Relaxed structures: Ru2NiAl3

Hydrostatic pressure was applied to Ru2NiAl3. The atoms and the lattice relaxed at each pressure.

Ru2NiAl3 (P-3m1), relaxed in WC (GPAW):
{"group": "P-3m1", "cell": {"a": 4.172, "c": 5.087}, "sites": [["Al", "1a", 0, 0, 0], ["Al", "2d", "1/3", "2/3", 0.6681], ["Ni", "1b", 0, 0, 0.5], ["Ru", "2d", "1/3", "2/3", 0.1739]]}

Ru2NiAl3 (P-3m1), relaxed in HSE06 (our DFT code):
{"group": "P-3m1", "cell": {"a": 4.156, "c": 5.061}, "sites": [["Al", "1a", 0, 0, 0], ["Al", "2d", "1/3", "2/3", 0.6711], ["Ni", "1b", 0, 0, 0.5], ["Ru", "2d", "1/3", "2/3", 0.1757]]}

Ru2NiAl3 (P-3m1), relaxed in HSE12s (our DFT code):
{"group": "P-3m1", "cell": {"a": 4.142, "c": 5.044}, "sites": [["Al", "1a", 0, 0, 0], ["Al", "2d", "1/3", "2/3", 0.6713], ["Ni", "1b", 0, 0, 0.5], ["Ru", "2d", "1/3", "2/3", 0.1757]]}

Ru2NiAl3 (P-3m1), relaxed in optB88-vdW (CP2K):
{"group": "P-3m1", "cell": {"a": 4.204, "c": 5.126}, "sites": [["Al", "1a", 0, 0, 0], ["Al", "2d", "1/3", "2/3", 0.6687], ["Ni", "1b", 0, 0, 0.5], ["Ru", "2d", "1/3", "2/3", 0.1752]]}

Ru2NiAl3 (P-3m1), at 2.5 GPa, relaxed in r2SCAN (our DFT code):
{"group": "P-3m1", "cell": {"a": 4.149, "c": 5.061}, "sites": [["Al", "1a", 0, 0, 0], ["Al", "2d", "1/3", "2/3", 0.6691], ["Ni", "1b", 0, 0, 0.5], ["Ru", "2d", "1/3", "2/3", 0.175]]}

Ru2NiAl3 (P-3m1), at 2.5 GPa, relaxed in PBEsol (our DFT code):
{"group": "P-3m1", "cell": {"a": 4.143, "c": 5.052}, "sites": [["Al", "1a", 0, 0, 0], ["Al", "2d", "1/3", "2/3", 0.6681], ["Ni", "1b", 0, 0, 0.5], ["Ru", "2d", "1/3", "2/3", 0.174]]}

Ru2NiAl3 (P-3m1), at 2.5 GPa, relaxed in WC (GPAW):
{"group": "P-3m1", "cell": {"a": 4.155, "c": 5.068}, "sites": [["Al", "1a", 0, 0, 0], ["Al", "2d", "1/3", "2/3", 0.6679], ["Ni", "1b", 0, 0, 0.5], ["Ru", "2d", "1/3", "2/3", 0.174]]}

Ru2NiAl3 (P-3m1), at 2.5 GPa, relaxed in HSE06 (our DFT code):
{"group": "P-3m1", "cell": {"a": 4.139, "c": 5.042}, "sites": [["Al", "1a", 0, 0, 0], ["Al", "2d", "1/3", "2/3", 0.6709], ["Ni", "1b", 0, 0, 0.5], ["Ru", "2d", "1/3", "2/3", 0.1757]]}

Ru2NiAl3 (P-3m1), at 2.5 GPa, relaxed in HSE12s (our DFT code):
{"group": "P-3m1", "cell": {"a": 4.126, "c": 5.026}, "sites": [["Al", "1a", 0, 0, 0], ["Al", "2d", "1/3", "2/3", 0.671], ["Ni", "1b", 0, 0, 0.5], ["Ru", "2d", "1/3", "2/3", 0.1757]]}

Ru2NiAl3 (P-3m1), at 5 GPa, relaxed in r2SCAN (our DFT code):
{"group": "P-3m1", "cell": {"a": 4.133, "c": 5.042}, "sites": [["Al", "1a", 0, 0, 0], ["Al", "2d", "1/3", "2/3", 0.6689], ["Ni", "1b", 0, 0, 0.5], ["Ru", "2d", "1/3", "2/3", 0.175]]}

Ru2NiAl3 (P-3m1), at 5 GPa, relaxed in PBEsol (our DFT code):
{"group": "P-3m1", "cell": {"a": 4.127, "c": 5.034}, "sites": [["Al", "1a", 0, 0, 0], ["Al", "2d", "1/3", "2/3", 0.6679], ["Ni", "1b", 0, 0, 0.5], ["Ru", "2d", "1/3", "2/3", 0.1741]]}

Ru2NiAl3 (P-3m1), at 5 GPa, relaxed in WC (GPAW):
{"group": "P-3m1", "cell": {"a": 4.139, "c": 5.049}, "sites": [["Al", "1a", 0, 0, 0], ["Al", "2d", "1/3", "2/3", 0.6677], ["Ni", "1b", 0, 0, 0.5], ["Ru", "2d", "1/3", "2/3", 0.174]]}

Ru2NiAl3 (P-3m1), at 5 GPa, relaxed in HSE06 (our DFT code):
{"group": "P-3m1", "cell": {"a": 4.124, "c": 5.023}, "sites": [["Al", "1a", 0, 0, 0], ["Al", "2d", "1/3", "2/3", 0.6706], ["Ni", "1b", 0, 0, 0.5], ["Ru", "2d", "1/3", "2/3", 0.1757]]}

Ru2NiAl3 (P-3m1), at 5 GPa, relaxed in HSE12s (our DFT code):
{"group": "P-3m1", "cell": {"a": 4.111, "c": 5.008}, "sites": [["Al", "1a", 0, 0, 0], ["Al", "2d", "1/3", "2/3", 0.6708], ["Ni", "1b", 0, 0, 0.5], ["Ru", "2d", "1/3", "2/3", 0.1758]]}

Ru2NiAl3 (P-3m1), at 7.5 GPa, relaxed in r2SCAN (our DFT code):
{"group": "P-3m1", "cell": {"a": 4.118, "c": 5.025}, "sites": [["Al", "1a", 0, 0, 0], ["Al", "2d", "1/3", "2/3", 0.6687], ["Ni", "1b", 0, 0, 0.5], ["Ru", "2d", "1/3", "2/3", 0.1751]]}

Ru2NiAl3 (P-3m1), at 7.5 GPa, relaxed in PBEsol (our DFT code):
{"group": "P-3m1", "cell": {"a": 4.112, "c": 5.016}, "sites": [["Al", "1a", 0, 0, 0], ["Al", "2d", "1/3", "2/3", 0.6678], ["Ni", "1b", 0, 0, 0.5], ["Ru", "2d", "1/3", "2/3", 0.1741]]}

Ru2NiAl3 (P-3m1), at 7.5 GPa, relaxed in WC (GPAW):
{"group": "P-3m1", "cell": {"a": 4.123, "c": 5.031}, "sites": [["Al", "1a", 0, 0, 0], ["Al", "2d", "1/3", "2/3", 0.6676], ["Ni", "1b", 0, 0, 0.5], ["Ru", "2d", "1/3", "2/3", 0.174]]}

Ru2NiAl3 (P-3m1), at 7.5 GPa, relaxed in HSE06 (our DFT code):
{"group": "P-3m1", "cell": {"a": 4.109, "c": 5.006}, "sites": [["Al", "1a", 0, 0, 0], ["Al", "2d", "1/3", "2/3", 0.6704], ["Ni", "1b", 0, 0, 0.5], ["Ru", "2d", "1/3", "2/3", 0.1758]]}

Ru2NiAl3 (P-3m1), at 7.5 GPa, relaxed in HSE12s (our DFT code):
{"group": "P-3m1", "cell": {"a": 4.097, "c": 4.991}, "sites": [["Al", "1a", 0, 0, 0], ["Al", "2d", "1/3", "2/3", 0.6706], ["Ni", "1b", 0, 0, 0.5], ["Ru", "2d", "1/3", "2/3", 0.1758]]}

Ru2NiAl3 (P-3m1), at 7.5 GPa, relaxed in optB88-vdW (CP2K):
{"group": "P-3m1", "cell": {"a": 4.152, "c": 5.064}, "sites": [["Al", "1a", 0, 0, 0], ["Al", "2d", "1/3", "2/3", 0.6681], ["Ni", "1b", 0, 0, 0.5], ["Ru", "2d", "1/3", "2/3", 0.1752]]}
